Relaxed structures: KI

Hydrostatic pressure was applied to KI. The atoms and the lattice relaxed at each pressure.

KI (Fm-3m), relaxed in PBEsol (VASP):
{"group": "Fm-3m", "cell": {"a": 7.015}, "sites": [["I", "4b", 0, 0, 0.5], ["K", "4a", 0, 0, 0]]}

KI (Fm-3m), relaxed in PBE (Quantum ESPRESSO):
{"group": "Fm-3m", "cell": {"a": 7.158}, "sites": [["I", "4b", 0, 0, 0.5], ["K", "4a", 0, 0, 0]]}

KI (Fm-3m), relaxed in MS2 (GPAW):
{"group": "Fm-3m", "cell": {"a": 7.085}, "sites": [["I", "4b", 0, 0, 0.5], ["K", "4a", 0, 0, 0]]}

KI (Fm-3m), relaxed in RPBE (SIESTA):
{"group": "Fm-3m", "cell": {"a": 7.382}, "sites": [["I", "4b", 0, 0, 0.5], ["K", "4a", 0, 0, 0]]}

KI (Fm-3m), at 1 GPa, relaxed in PBEsol (VASP):
{"group": "Fm-3m", "cell": {"a": 6.855}, "sites": [["I", "4b", 0, 0, 0.5], ["K", "4a", 0, 0, 0]]}

KI (Fm-3m), at 1 GPa, relaxed in MS2 (GPAW):
{"group": "Fm-3m", "cell": {"a": 6.927}, "sites": [["I", "4b", 0, 0, 0.5], ["K", "4a", 0, 0, 0]]}

KI (Fm-3m), at 1 GPa, relaxed in RPBE (SIESTA):
{"group": "Fm-3m", "cell": {"a": 7.174}, "sites": [["I", "4b", 0, 0, 0.5], ["K", "4a", 0, 0, 0]]}

KI (Fm-3m), at 2 GPa, relaxed in PBEsol (VASP):
{"group": "Fm-3m", "cell": {"a": 6.736}, "sites": [["I", "4b", 0, 0, 0.5], ["K", "4a", 0, 0, 0]]}

KI (Fm-3m), at 2 GPa, relaxed in MS2 (GPAW):
{"group": "Fm-3m", "cell": {"a": 6.808}, "sites": [["I", "4b", 0, 0, 0.5], ["K", "4a", 0, 0, 0]]}

KI (Fm-3m), at 2 GPa, relaxed in RPBE (SIESTA):
{"group": "Fm-3m", "cell": {"a": 7.019}, "sites": [["I", "4b", 0, 0, 0.5], ["K", "4a", 0, 0, 0]]}

KI (Fm-3m), at 3 GPa, relaxed in PBEsol (VASP):
{"group": "Fm-3m", "cell": {"a": 6.642}, "sites": [["I", "4b", 0, 0, 0.5], ["K", "4a", 0, 0, 0]]}

KI (Fm-3m), at 3 GPa, relaxed in PBE (Quantum ESPRESSO):
{"group": "Fm-3m", "cell": {"a": 6.746}, "sites": [["I", "4b", 0, 0, 0.5], ["K", "4a", 0, 0, 0]]}

KI (Fm-3m), at 3 GPa, relaxed in MS2 (GPAW):
{"group": "Fm-3m", "cell": {"a": 6.713}, "sites": [["I", "4b", 0, 0, 0.5], ["K", "4a", 0, 0, 0]]}

KI (Fm-3m), at 3 GPa, relaxed in RPBE (SIESTA):
{"group": "Fm-3m", "cell": {"a": 6.897}, "sites": [["I", "4b", 0, 0, 0.5], ["K", "4a", 0, 0, 0]]}

KI (Fm-3m), at 4 GPa, relaxed in PBEsol (VASP):
{"group": "Fm-3m", "cell": {"a": 6.563}, "sites": [["I", "4b", 0, 0, 0.5], ["K", "4a", 0, 0, 0]]}

KI (Fm-3m), at 4 GPa, relaxed in MS2 (GPAW):
{"group": "Fm-3m", "cell": {"a": 6.632}, "sites": [["I", "4b", 0, 0, 0.5], ["K", "4a", 0, 0, 0]]}

KI (Fm-3m), at 4 GPa, relaxed in RPBE (SIESTA):
{"group": "Fm-3m", "cell": {"a": 6.794}, "sites": [["I", "4b", 0, 0, 0.5], ["K", "4a", 0, 0, 0]]}
